Relaxed structures: MnNi3Ga

The outermost plane of Ni on both faces of a (110) film of MnNi3Ga was replaced by Pd, Pt or Au. The film has 20 atoms in its cell. They relaxed, at the in-plane lattice that an earlier step gave it.

A (110) film of MnNi3Ga, about 8 Å thick (on the ordered crystal's own axes), spin-polarized, relaxed in PBEsol:
20
Lattice="4.2524 -0.0009 0 -0.5456 6.762 0 0 0 20.4198" pbc="T T F"
Ni 1.153 6.755 6.737
Ga 3.813 1.201 6.813
Ni 1.673 2.398 7.367
Mn 3.769 3.76 7.537
Ni 1.603 4.839 8.123
Ni 3.691 6.1 8.379
Mn 2.185 0.533 8.868
Ni 0.022 1.844 9.208
Ga 2.205 3.085 9.685
Ni 0.036 4.282 9.955
Ni 2.138 5.509 10.465
Ga -0.031 6.706 10.734
Ni 2.698 1.184 11.211
Mn 0.535 2.496 11.552
Ni 2.736 3.69 12.041
Ni 0.572 4.952 12.296
Mn 2.658 6.03 12.882
Ni 1.047 0.631 13.052
Ga 3.159 1.826 13.607
Ni 1.022 3.035 13.683

A (110) film of MnNi3Ga, about 8 Å thick (on the ordered crystal's own axes), spin-polarized, relaxed in r2SCAN (doubtful):
20
Lattice="4.2524 -0.0009 0 -0.5456 6.762 0 0 0 20.4198" pbc="T T F"
Ga 3.913 1.147 6.749
Ni 1.253 6.677 6.692
Ni 1.77 2.325 7.322
Mn 3.859 3.771 7.348
Ni 1.684 4.796 8.123
Ni 3.746 6.099 8.337
Mn 2.234 0.517 8.888
Ni 0.07 1.876 9.156
Ga 2.249 3.069 9.686
Ni 0.048 4.311 9.903
Ni 2.126 5.48 10.517
Ga -0.074 6.722 10.734
Ni 2.65 1.153 11.264
Mn 0.486 2.512 11.531
Ni 2.681 3.691 12.083
Ni 0.491 4.995 12.297
Ni 0.95 0.703 13.098
Mn 2.568 6.018 13.072
Ga 3.059 1.881 13.671
Ni 0.921 3.113 13.727

A (110) film of MnNi3Ga, about 8 Å thick (on the ordered crystal's own axes), with Pd for the outermost Ni, spin-polarized, relaxed in PBEsol:
20
Lattice="4.2524 -0.0009 0 -0.5456 6.762 0 0 0 19.9454" pbc="T T F"
Pd 1.198 6.673 6.265
Ga 3.862 1.239 6.557
Ni 1.716 2.422 7.131
Mn 3.802 3.781 7.279
Ni 1.636 4.81 7.93
Ni 3.704 6.105 8.15
Mn 2.189 0.526 8.609
Ni 0.031 1.852 8.959
Ga 2.209 3.067 9.46
Ni 0.03 4.279 9.716
Ni 2.144 5.512 10.229
Ga -0.035 6.724 10.486
Ni 2.689 1.177 10.986
Mn 0.531 2.503 11.337
Ni 2.723 3.685 11.796
Ni 0.538 4.98 12.015
Mn 2.625 6.008 12.666
Ni 1.004 0.607 12.815
Ga 3.11 1.789 13.389
Pd 0.976 3.118 13.681

A (110) film of MnNi3Ga, about 8 Å thick (on the ordered crystal's own axes), with Pd for the outermost Ni, spin-polarized, relaxed in r2SCAN (doubtful):
20
Lattice="4.2524 -0.0009 0 -0.5456 6.762 0 0 0 19.9454" pbc="T T F"
Pd 1.836 6.614 6.274
Ga 0.201 1.306 6.379
Mn 0.066 3.951 6.889
Ni 2.279 2.408 7.157
Ni -0.212 6.223 7.89
Ni 2.117 4.748 8.055
Mn 2.452 0.476 8.707
Ni 0.243 2.004 8.755
Ni 0.077 4.416 9.456
Ga 2.342 2.991 9.635
Ga 0.378 0.038 10.311
Ni 2.098 5.375 10.489
Ni 2.477 1.025 11.191
Mn 0.269 2.553 11.238
Ni 0.057 5.043 11.891
Ni 2.387 3.568 12.056
Ni 0.441 0.621 12.789
Mn 2.108 5.84 13.056
Ga 2.519 1.722 13.566
Pd 0.338 3.176 13.671

A (110) film of MnNi3Ga, about 8 Å thick (on the ordered crystal's own axes), with Pt for the outermost Ni, spin-polarized, relaxed in PBEsol (doubtful: the cells may differ in a second way, such as a distortion that only some of them made, so their differences needn't come from the stated change):
20
Lattice="4.2524 -0.0009 0 -0.5456 6.762 0 0 0 19.9454" pbc="T T F"
Ga 0.273 1.321 6.339
Pt 1.896 6.675 6.405
Mn 0.09 3.946 6.987
Ni 2.327 2.431 7.203
Ni -0.176 6.235 7.909
Ni 2.129 4.78 8.057
Ni 0.258 1.994 8.726
Mn 2.479 0.499 8.78
Ni 0.072 4.401 9.459
Ga 2.333 2.995 9.647
Ga 0.387 0.034 10.299
Ni 2.102 5.39 10.487
Ni 2.462 1.034 11.22
Mn 0.241 2.53 11.165
Ni 0.045 5.01 11.889
Ni 2.351 3.556 12.037
Ni 0.393 0.597 12.743
Mn 2.084 5.845 12.958
Pt 0.279 3.116 13.54
Ga 2.447 1.708 13.606

A (110) film of MnNi3Ga, about 8 Å thick (on the ordered crystal's own axes), with Pt for the outermost Ni, spin-polarized, relaxed in r2SCAN (doubtful: the cells may differ in a second way, such as a distortion that only some of them made, so their differences needn't come from the stated change):
20
Lattice="4.2524 -0.0009 0 -0.5456 6.762 0 0 0 19.9454" pbc="T T F"
Ga 0.257 1.295 6.3
Pt 1.874 6.637 6.359
Mn 0.106 3.983 6.85
Ni 2.326 2.41 7.14
Ni -0.205 6.246 7.898
Ni 2.145 4.747 8.045
Ni 0.259 2.03 8.698
Mn 2.459 0.495 8.765
Ni 0.083 4.424 9.444
Ga 2.35 2.988 9.63
Ga 0.37 0.041 10.315
Ni 2.091 5.367 10.501
Ni 2.461 0.999 11.247
Mn 0.261 2.534 11.181
Ni 0.03 5.044 11.9
Ni 2.38 3.545 12.048
Ni 0.394 0.619 12.805
Mn 2.069 5.808 13.096
Ga 2.463 1.734 13.646
Pt 0.3 3.154 13.587

A (110) film of MnNi3Ga, about 8 Å thick (on the ordered crystal's own axes), with Au for the outermost Ni, spin-polarized, relaxed in PBEsol:
20
Lattice="4.2524 -0.0009 0 -0.5456 6.762 0 0 0 19.9454" pbc="T T F"
Au 1.15 6.605 6.206
Ga 3.833 1.285 6.55
Ni 1.71 2.411 7.111
Mn 3.804 3.796 7.273
Ni 1.642 4.811 7.935
Ni 3.704 6.117 8.16
Mn 2.196 0.53 8.627
Ni 0.029 1.854 8.946
Ga 2.206 3.066 9.452
Ni 0.025 4.279 9.711
Ni 2.149 5.512 10.235
Ga -0.032 6.725 10.493
Ni 2.691 1.174 10.999
Mn 0.524 2.498 11.318
Ni 2.722 3.673 11.786
Ni 0.532 4.98 12.01
Mn 2.623 5.994 12.673
Ni 1.01 0.618 12.834
Ga 3.14 1.743 13.396
Au 1.025 3.186 13.74
